Relaxed structures: AuAg4Ga

In AuAg4Ga, one Ga atom in 6 was replaced by Al, Ge or Sn. All runs used one cell of 36 atoms, in which the atoms and the lattice relaxed.

AuAg4Ga (Amm2), relaxed in r2SCAN:
{"group": "Amm2", "cell": {"a": 4.705, "b": 2.92, "c": 14.935}, "sites": [["Ag", "2a", 0, 0, 0.1105], ["Ag", "2a", 0, 0, 0.7825], ["Ag", "2b", 0.5, 0, 0.3355], ["Ag", "2b", 0.5, 0, 0.9991], ["Au", "2b", 0.5, 0, 0.6686], ["Ga", "2a", 0, 0, 0.4451]]}

AuAg4Ga (Amm2), relaxed in PBEsol:
{"group": "Amm2", "cell": {"a": 4.653, "b": 2.901, "c": 14.709}, "sites": [["Ag", "2a", 0, 0, 0.3349], ["Ag", "2a", 0, 0, 0.9988], ["Ag", "2b", 0.5, 0, 0.111], ["Ag", "2b", 0.5, 0, 0.783], ["Au", "2a", 0, 0, 0.6678], ["Ga", "2b", 0.5, 0, 0.4457]]}

Al substituting for Ga in AuAg4Ga (Amm2), 1 in 6, relaxed in r2SCAN:
{"group": "Imm2", "cell": {"a": 8.757, "b": 9.404, "c": 14.918}, "sites": [["Ag", "2a", 0, 0, 0.1104], ["Ag", "2a", 0, 0, 0.7827], ["Ag", "2b", 0, 0.5, 0.1108], ["Ag", "2b", 0, 0.5, 0.7825], ["Ag", "4c", 0.1657, 0.5, 0.61], ["Ag", "4c", 0.1661, 0.5, 0.2837], ["Ag", "4c", 0.1663, 0, 0.2823], ["Ag", "4c", 0.167, 0, 0.6101], ["Ag", "4d", 0, 0.2501, 0.999], ["Ag", "4d", 0, 0.2511, 0.3357], ["Ag", "8e", 0.1658, 0.2521, 0.4988], ["Ag", "8e", 0.1666, 0.2505, 0.8353], ["Al", "2b", 0, 0.5, 0.4455], ["Au", "4d", 0, 0.2493, 0.6687], ["Au", "8e", 0.1667, 0.2501, 0.1685], ["Ga", "2a", 0, 0, 0.445], ["Ga", "4c", 0.1667, 0, 0.9452], ["Ga", "4c", 0.1672, 0.5, 0.9453]]}

Al substituting for Ga in AuAg4Ga (Amm2), 1 in 6, relaxed in PBEsol:
{"group": "Imm2", "cell": {"a": 8.706, "b": 9.303, "c": 14.689}, "sites": [["Ag", "2a", 0, 0, 0.1116], ["Ag", "2a", 0, 0, 0.783], ["Ag", "2b", 0, 0.5, 0.1109], ["Ag", "2b", 0, 0.5, 0.783], ["Ag", "4c", 0.166, 0, 0.6105], ["Ag", "4c", 0.1663, 0, 0.2842], ["Ag", "4c", 0.1664, 0.5, 0.2829], ["Ag", "4c", 0.167, 0.5, 0.6107], ["Ag", "4d", 0, 0.2491, 0.335], ["Ag", "4d", 0, 0.2495, 0.9988], ["Ag", "8e", 0.1661, 0.2483, 0.4985], ["Ag", "8e", 0.1665, 0.2496, 0.8347], ["Al", "2a", 0, 0, 0.4463], ["Au", "4d", 0, 0.2504, 0.6677], ["Au", "8e", 0.1668, 0.2499, 0.1677], ["Ga", "2b", 0, 0.5, 0.4456], ["Ga", "4c", 0.1659, 0.5, 0.9461], ["Ga", "4c", 0.167, 0, 0.9459]]}

Ge substituting for Ga in AuAg4Ga (Amm2), 1 in 6, relaxed in r2SCAN:
{"group": "Imm2", "cell": {"a": 8.754, "b": 9.418, "c": 14.982}, "sites": [["Ag", "2a", 0, 0, 0.1103], ["Ag", "2a", 0, 0, 0.7827], ["Ag", "2b", 0, 0.5, 0.1094], ["Ag", "2b", 0, 0.5, 0.7826], ["Ag", "4c", 0.1664, 0, 0.6112], ["Ag", "4c", 0.1668, 0.5, 0.2809], ["Ag", "4c", 0.1671, 0, 0.2823], ["Ag", "4c", 0.1677, 0.5, 0.6115], ["Ag", "4d", 0, 0.2487, 0.3354], ["Ag", "4d", 0, 0.2492, 0.9989], ["Ag", "8e", 0.167, 0.2496, 0.8355], ["Ag", "8e", 0.1675, 0.2471, 0.4995], ["Au", "4d", 0, 0.2503, 0.6688], ["Au", "8e", 0.1663, 0.25, 0.1686], ["Ga", "2a", 0, 0, 0.4448], ["Ga", "4c", 0.1669, 0.5, 0.945], ["Ga", "4c", 0.1676, 0, 0.9448], ["Ge", "2b", 0, 0.5, 0.4461]]}

Ge substituting for Ga in AuAg4Ga (Amm2), 1 in 6, relaxed in PBEsol:
{"group": "Imm2", "cell": {"a": 8.684, "b": 9.315, "c": 14.761}, "sites": [["Ag", "2a", 0, 0, 0.1102], ["Ag", "2a", 0, 0, 0.7829], ["Ag", "2b", 0, 0.5, 0.1108], ["Ag", "2b", 0, 0.5, 0.7829], ["Ag", "4c", 0.1664, 0.5, 0.6114], ["Ag", "4c", 0.1668, 0, 0.2815], ["Ag", "4c", 0.1669, 0.5, 0.2828], ["Ag", "4c", 0.1676, 0, 0.6116], ["Ag", "4d", 0, 0.2502, 0.9988], ["Ag", "4d", 0, 0.2509, 0.335], ["Ag", "8e", 0.167, 0.2505, 0.835], ["Ag", "8e", 0.1674, 0.2522, 0.4993], ["Au", "4d", 0, 0.2497, 0.6681], ["Au", "8e", 0.1664, 0.25, 0.168], ["Ga", "2b", 0, 0.5, 0.4454], ["Ga", "4c", 0.1666, 0, 0.9454], ["Ga", "4c", 0.1666, 0.5, 0.9455], ["Ge", "2a", 0, 0, 0.4463]]}

Sn substituting for Ga in AuAg4Ga (Amm2), 1 in 6, relaxed in r2SCAN:
{"group": "Imm2", "cell": {"a": 8.782, "b": 9.445, "c": 15.031}, "sites": [["Ag", "2a", 0, 0, 0.1085], ["Ag", "2a", 0, 0, 0.7832], ["Ag", "2b", 0, 0.5, 0.1118], ["Ag", "2b", 0, 0.5, 0.7816], ["Ag", "4c", 0.1659, 0.5, 0.6117], ["Ag", "4c", 0.1677, 0.5, 0.283], ["Ag", "4c", 0.1678, 0, 0.2786], ["Ag", "4c", 0.17, 0, 0.614], ["Ag", "4d", 0, 0.2506, 0.999], ["Ag", "4d", 0, 0.2539, 0.3344], ["Ag", "8e", 0.1669, 0.2507, 0.8351], ["Ag", "8e", 0.1696, 0.2568, 0.4998], ["Au", "4d", 0, 0.2494, 0.6686], ["Au", "8e", 0.1662, 0.2499, 0.1686], ["Ga", "2b", 0, 0.5, 0.445], ["Ga", "4c", 0.1594, 0.5, 0.9448], ["Ga", "4c", 0.1657, 0, 0.9445], ["Sn", "2a", 0, 0, 0.447]]}

Sn substituting for Ga in AuAg4Ga (Amm2), 1 in 6, relaxed in PBEsol:
{"group": "Imm2", "cell": {"a": 8.72, "b": 9.337, "c": 14.808}, "sites": [["Ag", "2a", 0, 0, 0.1121], ["Ag", "2a", 0, 0, 0.782], ["Ag", "2b", 0, 0.5, 0.1092], ["Ag", "2b", 0, 0.5, 0.7835], ["Ag", "4c", 0.1658, 0, 0.6118], ["Ag", "4c", 0.1675, 0, 0.2834], ["Ag", "4c", 0.1681, 0.5, 0.2792], ["Ag", "4c", 0.1701, 0.5, 0.6142], ["Ag", "4d", 0, 0.2465, 0.3341], ["Ag", "4d", 0, 0.2497, 0.9988], ["Ag", "8e", 0.1668, 0.2493, 0.8347], ["Ag", "8e", 0.1695, 0.2438, 0.4996], ["Au", "4d", 0, 0.2507, 0.6679], ["Au", "8e", 0.1661, 0.2502, 0.1679], ["Ga", "2a", 0, 0, 0.4454], ["Ga", "4c", 0.1599, 0, 0.9454], ["Ga", "4c", 0.1656, 0.5, 0.945], ["Sn", "2b", 0, 0.5, 0.4474]]}
